Relaxed structures: LaHfGe3

One point defect at a time was put into LaHfGe3: La vacancy; Hf vacancy; He interstitial. The perfect cell has 30 atoms. Its lattice was held, and the atoms relaxed.

LaHfGe3 (P63/mmc), relaxed in PBEsol:
{"group": "P6_3/mmc", "cell": {"a": 6.377, "c": 6.042}, "sites": [["Ge", "6h", 0.2013, 0.4025, 0.75], ["Hf", "2a", 0, 0, 0], ["La", "2c", "1/3", "2/3", 0.25]]}

A neutral La vacancy in LaHfGe3 (P63/mmc), 30-atom cell, relaxed in r2SCAN:
{"group": "R32", "cell": {"a": 11.103, "c": 18.451}, "sites": [["Ge", "9d", 0, 0.8689, 0], ["Ge", "9e", 0, 0.4627, 0.5], ["Ge", "18f", 0.0003, 0.8691, 0.6646], ["Ge", "18f", 0.0109, 0.4714, 0.1664], ["Hf", "18f", 0.0001, 0.6647, 0.4171], ["La", "6c", 0, 0, 0.1671], ["La", "9d", 0, 0.3351, 0]]}

A neutral La vacancy in LaHfGe3 (P63/mmc), 30-atom cell, relaxed in PBEsol:
{"group": "R32", "cell": {"a": 11.045, "c": 18.127}, "sites": [["Ge", "9d", 0, 0.4621, 0], ["Ge", "9e", 0, 0.8686, 0.5], ["Ge", "18f", 0.0002, 0.8686, 0.1638], ["Ge", "18f", 0.0114, 0.4729, 0.6665], ["Hf", "18f", 0.0003, 0.6635, 0.9171], ["La", "6c", 0, 0, 0.3329], ["La", "9e", 0, 0.3348, 0.5]]}

A neutral Hf vacancy in LaHfGe3 (P63/mmc), 30-atom cell, relaxed in r2SCAN:
{"group": "R-3", "cell": {"a": 11.103, "c": 18.451}, "sites": [["Ge", "18f", 0.0006, 0.8043, 0.9266], ["Ge", "18f", 0.0023, 0.7983, 0.5841], ["Ge", "18f", 0.0028, 0.2035, 0.7527], ["Hf", "3b", 0, 0, 0.5], ["Hf", "6c", 0, 0, 0.1615], ["Hf", "6c", 0, 0, 0.3315], ["La", "18f", 0.0002, 0.3331, 0.5839]]}

A neutral Hf vacancy in LaHfGe3 (P63/mmc), 30-atom cell, relaxed in PBEsol:
{"group": "R-3", "cell": {"a": 11.045, "c": 18.127}, "sites": [["Ge", "18f", 0.0003, 0.8103, 0.9315], ["Ge", "18f", 0.0042, 0.7988, 0.5844], ["Ge", "18f", 0.0045, 0.2048, 0.7523], ["Hf", "3b", 0, 0, 0.5], ["Hf", "6c", 0, 0, 0.1619], ["Hf", "6c", 0, 0, 0.3317], ["La", "18f", 0, 0.3359, 0.9163]]}

A neutral He interstitial in LaHfGe3 (P63/mmc), 30-atom cell, relaxed in r2SCAN:
{"group": "P-1", "cell": {"a": 8.884, "b": 8.884, "c": 8.884, "alpha": 77.35, "beta": 77.35, "gamma": 77.35}, "sites": [["Ge", "2i", 0.0513, 0.2676, 0.4535], ["Ge", "2i", 0.088, 0.8702, 0.2737], ["Ge", "2i", 0.1175, 0.7151, 0.9148], ["Ge", "2i", 0.2163, 0.6179, 0.417], ["Ge", "2i", 0.2499, 0.453, 0.0499], ["Ge", "2i", 0.2857, 0.0837, 0.8826], ["Ge", "2i", 0.3796, 0.5832, 0.7844], ["Ge", "2i", 0.4177, 0.2157, 0.6194], ["Ge", "2i", 0.4506, 0.0473, 0.2494], ["He", "1b", 0, 0, 0.5], ["Hf", "1a", 0, 0, 0], ["Hf", "1h", 0.5, 0.5, 0.5], ["Hf", "2i", 0.1662, 0.1664, 0.1684], ["Hf", "2i", 0.3369, 0.332, 0.3323], ["La", "2i", 0.0857, 0.4166, 0.7541], ["La", "2i", 0.2553, 0.9194, 0.5876], ["La", "2i", 0.4189, 0.7478, 0.0812]]}

A neutral He interstitial in LaHfGe3 (P63/mmc), 30-atom cell, relaxed in PBEsol:
{"group": "P-1", "cell": {"a": 8.785, "b": 8.785, "c": 8.785, "alpha": 77.9, "beta": 77.9, "gamma": 77.9}, "sites": [["Ge", "2i", 0.0474, 0.2492, 0.4506], ["Ge", "2i", 0.0837, 0.8833, 0.2851], ["Ge", "2i", 0.1299, 0.7267, 0.9112], ["Ge", "2i", 0.2162, 0.6191, 0.4173], ["Ge", "2i", 0.2682, 0.4529, 0.0511], ["Ge", "2i", 0.2844, 0.0846, 0.8826], ["Ge", "2i", 0.3836, 0.5832, 0.7831], ["Ge", "2i", 0.417, 0.2159, 0.6201], ["Ge", "2i", 0.4521, 0.0505, 0.2495], ["He", "1c", 0, 0.5, 0], ["Hf", "1a", 0, 0, 0], ["Hf", "1h", 0.5, 0.5, 0.5], ["Hf", "2i", 0.1659, 0.1692, 0.1657], ["Hf", "2i", 0.3314, 0.3323, 0.3373], ["La", "2i", 0.0816, 0.4133, 0.7457], ["La", "2i", 0.2524, 0.9189, 0.5805], ["La", "2i", 0.4164, 0.7545, 0.0857]]}
